Relaxed structures: YAl2Ge2

In YAl2Ge2, every Y atom was replaced by Mg, Ca or La. Each began in the structure of YAl2Ge2, and the atoms and the lattice relaxed within its symmetry.

YAl2Ge2 (P-3m1), relaxed in r2SCAN+rVV10 (VASP):
{"group": "P-3m1", "cell": {"a": 4.227, "c": 6.623}, "sites": [["Al", "2d", "1/3", "2/3", 0.3567], ["Ge", "2d", "1/3", "2/3", 0.7404], ["Y", "1a", 0, 0, 0]]}

YAl2Ge2 (P-3m1), relaxed in HSE06 (our DFT code):
{"group": "P-3m1", "cell": {"a": 4.247, "c": 6.627}, "sites": [["Al", "2d", "1/3", "2/3", 0.3551], ["Ge", "2d", "1/3", "2/3", 0.7407], ["Y", "1a", 0, 0, 0]]}

YAl2Ge2 (P-3m1), relaxed in rev-vdW-DF2 (CP2K):
{"group": "P-3m1", "cell": {"a": 4.299, "c": 6.597}, "sites": [["Al", "2d", "1/3", "2/3", 0.3524], ["Ge", "2d", "1/3", "2/3", 0.7425], ["Y", "1a", 0, 0, 0]]}

MgAl2Ge2 (P-3m1), relaxed in r2SCAN (our DFT code):
{"group": "P-3m1", "cell": {"a": 4.093, "c": 6.77}, "sites": [["Al", "2d", "1/3", "2/3", 0.3684], ["Ge", "2d", "1/3", "2/3", 0.7574], ["Mg", "1a", 0, 0, 0]]}

MgAl2Ge2 (P-3m1), relaxed in r2SCAN+rVV10 (VASP):
{"group": "P-3m1", "cell": {"a": 4.081, "c": 6.733}, "sites": [["Al", "2d", "1/3", "2/3", 0.3685], ["Ge", "2d", "1/3", "2/3", 0.7587], ["Mg", "1a", 0, 0, 0]]}

MgAl2Ge2 (P-3m1), relaxed in HSE06 (our DFT code):
{"group": "P-3m1", "cell": {"a": 4.108, "c": 6.749}, "sites": [["Al", "2d", "1/3", "2/3", 0.3662], ["Ge", "2d", "1/3", "2/3", 0.7581], ["Mg", "1a", 0, 0, 0]]}

CaAl2Ge2 (P-3m1), relaxed in r2SCAN (our DFT code):
{"group": "P-3m1", "cell": {"a": 4.17, "c": 7.148}, "sites": [["Al", "2d", "1/3", "2/3", 0.3722], ["Ca", "1a", 0, 0, 0], ["Ge", "2d", "1/3", "2/3", 0.7386]]}

CaAl2Ge2 (P-3m1), relaxed in r2SCAN+rVV10 (VASP):
{"group": "P-3m1", "cell": {"a": 4.158, "c": 7.121}, "sites": [["Al", "2d", "1/3", "2/3", 0.3723], ["Ca", "1a", 0, 0, 0], ["Ge", "2d", "1/3", "2/3", 0.7393]]}

CaAl2Ge2 (P-3m1), relaxed in HSE06 (our DFT code):
{"group": "P-3m1", "cell": {"a": 4.179, "c": 7.164}, "sites": [["Al", "2d", "1/3", "2/3", 0.3715], ["Ca", "1a", 0, 0, 0], ["Ge", "2d", "1/3", "2/3", 0.7381]]}

CaAl2Ge2 (P-3m1), relaxed in rev-vdW-DF2 (CP2K):
{"group": "P-3m1", "cell": {"a": 4.218, "c": 7.146}, "sites": [["Al", "2d", "1/3", "2/3", 0.3712], ["Ca", "1a", 0, 0, 0], ["Ge", "2d", "1/3", "2/3", 0.7427]]}

LaAl2Ge2 (P-3m1), relaxed in r2SCAN+rVV10 (VASP):
{"group": "P-3m1", "cell": {"a": 4.273, "c": 7.036}, "sites": [["Al", "2d", "1/3", "2/3", 0.3642], ["Ge", "2d", "1/3", "2/3", 0.7272], ["La", "1a", 0, 0, 0]]}

LaAl2Ge2 (P-3m1), relaxed in HSE06 (our DFT code):
{"group": "P-3m1", "cell": {"a": 4.289, "c": 7.034}, "sites": [["Al", "2d", "1/3", "2/3", 0.3622], ["Ge", "2d", "1/3", "2/3", 0.7277], ["La", "1a", 0, 0, 0]]}

CaAl2Ge2 (P-3m1), held on the lattice of YAl2Ge2, relaxed in r2SCAN (our DFT code):
{"group": "P-3m1", "cell": {"a": 4.238, "c": 6.65}, "sites": [["Al", "2d", "1/3", "2/3", 0.3621], ["Ca", "1a", 0, 0, 0], ["Ge", "2d", "1/3", "2/3", 0.7454]]}

CaAl2Ge2 (P-3m1), held on the lattice of YAl2Ge2, relaxed in r2SCAN+rVV10 (VASP):
{"group": "P-3m1", "cell": {"a": 4.227, "c": 6.624}, "sites": [["Al", "2d", "1/3", "2/3", 0.3616], ["Ca", "1a", 0, 0, 0], ["Ge", "2d", "1/3", "2/3", 0.7457]]}

CaAl2Ge2 (P-3m1), held on the lattice of YAl2Ge2, relaxed in HSE06 (our DFT code):
{"group": "P-3m1", "cell": {"a": 4.247, "c": 6.628}, "sites": [["Al", "2d", "1/3", "2/3", 0.3602], ["Ca", "1a", 0, 0, 0], ["Ge", "2d", "1/3", "2/3", 0.7459]]}

CaAl2Ge2 (P-3m1), held on the lattice of YAl2Ge2, relaxed in rev-vdW-DF2 (CP2K):
{"group": "P-3m1", "cell": {"a": 4.299, "c": 6.597}, "sites": [["Al", "2d", "1/3", "2/3", 0.3584], ["Ca", "1a", 0, 0, 0], ["Ge", "2d", "1/3", "2/3", 0.7494]]}
